Crystal record: InSbSe3 (C2/m)

This crystal was modelled from InSbTe3 (C2/m; itself made from In2Te3 by substitution) by replacing Te by Se.

PBE+D3(BJ): plane-wave DFT (VASP), gave the structure

Computing times, on virtual CPUs of a shared server
Method | k-points | One run
PBE+D3(BJ) (VASP) | 7×4×3 | 4 min on 1 CPU
r2SCAN (VASP) | 7×4×3 | 2.4 min on 8 CPUs
One run is the wall time to compute the 10-atom cell from scratch, at fixed geometry with those k-points, plus any analysis of its bands, orbitals and charges, which differs between methods.

The density of states is a broadened average over interpolated bands, and can be 20% or more from the value at the Fermi level itself.

Property | PBE+D3(BJ)
Formation energy (eV/atom) | −0.382
Volume per atom (Å³) | 25.55
Density of states at E_F (states/eV per atom) | 0.19

It has no band gap in PBE+D3(BJ), and the states at the Fermi level are mainly Se p.

data_InSbSe3
_symmetry_space_group_name_H-M 'C2/m'
_symmetry_Int_Tables_number 12
_cell_length_a 18.686
_cell_length_b 3.985
_cell_length_c 6.917
_cell_angle_alpha 90
_cell_angle_beta 97.06
_cell_angle_gamma 90
loop_
_atom_site_label
_atom_site_fract_x
_atom_site_fract_y
_atom_site_fract_z
In1 0.5993 0 0.1998
Sb1 0.0996 0 0.6978
Se1 0.3188 0 0.1035
Se2 0.1771 0 0.3892
Se3 0 0 0
Se4 0 0.5 0.5